Mn3CdTeO8 (Fdd2)

The starting structure is that of Cu3PbTeO8 (Fdd2), with Cu replaced by Mn, and Pb replaced by Cd.

Method
VASP relaxed the atoms and the lattice in PBE+U, with PBE PAW potentials (O, Mn_pv, Cd, Te), a 520 eV cutoff, Gaussian smearing of 0.05 eV, U = 3.9 eV on Mn d and 5×5×5 k-points along the computed cell's own vectors. r2SCAN was run once at that geometry, with no U, from the same starting spins. The spins are collinear and spin–orbit coupling is left out, so no moment has an orbital part. An atom's moment is the part within a sphere round it, so the atoms' moments needn't add up to the cell's. In a test, such moments on V to Ni lay typically 0.2 to 0.4 μB from measured ordered moments. In a test, a search of spin orders like the one below ended with antiparallel spins for three in four known antiferromagnets, and with parallel ones for seven in eight ferromagnets.

Computing times, on virtual CPUs of a shared Intel Xeon server
Method | k-points | Work | Runs | Total CPU time
PBE+U (VASP) | 5×5×5 | 1 cell of 26 atoms, relaxed | 6 | 7.9 h
r2SCAN (VASP) | 5×5×5 | 1 cell of 26 atoms, fixed geometry | 1 | 3.4 h
A total includes any relaxation, mostly from another method's geometry, and further runs for band edges, spin states, other properties or references, whose cells and meshes can differ.

A machine-learned potential finds that the relaxed structure, once disturbed, distorts and gains about 8 meV per atom or more. The PBE+U formation energy is against the pure elements, each relaxed by the same method but with no U on Mn. It includes the fitted corrections of Wang et al. (2021) that the Materials Project uses: −0.687 eV for each O and −1.668 eV for each Mn. In a test on known compounds, such values lay typically 0.05 eV per atom from measured enthalpies, and over 0.18 in one case of ten. It doesn't show whether the crystal is stable against other compounds.

Structure
The crystal is orthorhombic (Fdd2). Its 26-atom cell in extended XYZ format, in Å:
26
Lattice="2.7585 5.1286 0 -2.7585 5.1286 0 2.7585 0 12.4246" pbc="T T T"
O 2.375 8.847 9.867
O 0.384 6.539 9.867
O -0.996 6.283 3.654
O 0.996 3.974 3.654
O -1.15 3.871 1.762
O 1.15 6.386 1.762
O 2.529 6.435 7.974
O 2.988 3.822 7.974
O -0.415 8.778 0.015
O 0.415 1.48 0.015
O 1.794 1.085 6.228
O 0.965 4.044 6.228
O 2.184 3.794 11.529
O 3.333 6.463 11.529
O 1.954 6.359 5.317
O 0.805 9.027 5.317
Mn 1.379 7.693 11.063
Mn 0 5.129 4.851
Mn 0 5.129 11.096
Mn 1.379 2.564 4.883
Mn 0 5.129 0.701
Mn 1.379 7.693 6.913
Cd 2.759 5.129 2.907
Cd 1.379 2.564 9.12
Te 1.379 7.693 0.376
Te 2.759 5.129 6.589

Spin moments in μB, in the same order of atoms:
PBE+U: 0.01 0.01 −0.01 −0.01 0.02 0.02 −0.02 −0.02 0.01 0.01 −0.01 −0.01 0.04 0.04 −0.04 −0.04 3.87 −3.87 −3.88 3.88 4.57 −4.57 0.00 0.00 0.02 −0.02
r2SCAN: 0.00 0.00 0.00 0.00 0.04 0.04 −0.04 −0.04 0.01 0.01 −0.01 −0.01 0.05 0.05 −0.05 −0.05 3.72 −3.72 −3.71 3.71 4.46 −4.46 0.00 0.00 0.02 −0.02

Results
Property | Method and value
Net spin moment of the 26-atom cell | PBE+U gives 0.00 μB, r2SCAN gives 0.00 μB
Formation energy | PBE+U gives −1.642 eV/atom
Volume | PBE+U gives 13.52 Å³ per atom

In PBE+U the state given has antiparallel spins that cancel, and a gap at the computed k-points. Its spins started with sizes of 5 μB on Mn. The crystal was first relaxed from a start with parallel spins, and two other patterns of signs were then tried at that geometry. The lower lay 26 meV per atom of Mn below the first state, so it was relaxed in its turn and is the one given. The first had parallel spins, with a net moment of 26.00 μB for this cell. An order that wasn't tried may lie lower. The relaxation kept the symmetry of the atoms and their starting spins. Any distortions of under 0.02 Å were then averaged out.